Trigonal PbTaNbV2O11 from first principles

This crystal was derived from PbTa2V2O11 (R-3m) by replacing 50% of the Ta by Nb in an ordered pattern.

HSE06: hybrid DFT (VASP), gave the structure
r2SCAN: meta-GGA DFT (VASP), relaxed for itself

Computing times, on virtual CPUs of a shared Intel Xeon server
Method | k-points | One run
HSE06 (VASP) | 2×2×2 | 6.7 min on 8 CPUs
r2SCAN (VASP) | 6×6×6 | 3.7 min on 6 CPUs
rSCAN (VASP) | 6×6×6 | 11 min on 2 CPUs
OFR2 (VASP) | 6×6×6 | 2.5 min on 6 CPUs
DD-RSH-CAM (VASP) | 3×3×3 | 12 min on 16 CPUs
One run is the wall time to compute the 16-atom cell from scratch, at fixed geometry with those k-points, plus any analysis of its bands, orbitals and charges, which differs between methods. One run of DD-RSH-CAM (VASP) leaves out the run for its permittivity. Semilocal runs correct the energies, forces and stresses of HSE06 (VASP) for a coarse k-mesh, and a single run's time leaves them out.

A machine-learned potential finds that this structure, once disturbed, distorts and gains at least 8 meV per atom. Spin-orbit coupling is left out of the properties listed below, though the crystal holds Pb. Optical values are for the mean permittivity over polarisations, from direct transitions, broadened by 0.1 eV or more, and lack excitons, local fields and phonons. They have a k-mesh of their own (8×8×8), which can leave them a few per cent off. For HSE06 they come from its own bands, often on a coarser mesh. The onset of absorption is not the band gap. In tests on known crystals, it was typically 23% too low in PBEsol and 8% too low in r2SCAN, but 9% too high with the hybrid HSE06. The HSE06 k-mesh is coarse, which can put its gap about 0.1 eV off.

The crystal is trigonal (R3m). Its primitive cell in POSCAR format:
PbTaNbV2O11
1.0
2.7775 4.8108 0
-2.7775 4.8108 0
0 -3.2072 9.2007
O V Nb Ta Pb
11 2 1 1 1
Direct
0.3366 0.3366 0.0097
0.6621 0.6621 0.9864
0.9986 0.9986 0.4978
0.5005 0.9986 0.4978
0.9986 0.5005 0.4978
0.2392 0.7599 0.2384
0.7536 0.2432 0.7503
0.2392 0.2392 0.2384
0.7536 0.7536 0.7503
0.7599 0.2392 0.2384
0.2432 0.7536 0.7503
0.395 0.395 0.1849
0.6034 0.6034 0.8102
0.1328 0.1328 0.3984
0.8726 0.8726 0.6178
0.011 0.011 0.0331

At 0 K, the machine-learned potential SevenNet-l3i5 finds it unstable, with imaginary vibration at the zone centre (down to 46i cm⁻¹).

Method | Band gap (eV) | Formation energy (eV/atom) | Volume per atom (Å³) | Onset of strong absorption (10 per μm), in eV
HSE06 | 3.95 | −2.538 | 15.37 | 4.67
r2SCAN | 2.85 | −2.650 | 15.23 | 3.55

In HSE06 the valence edge is mainly O p; the conduction edge is mainly V d, Ta d and Nb d. The hybrid DD-RSH-CAM in the program VASP disagrees on the band gap, giving 5.04 eV.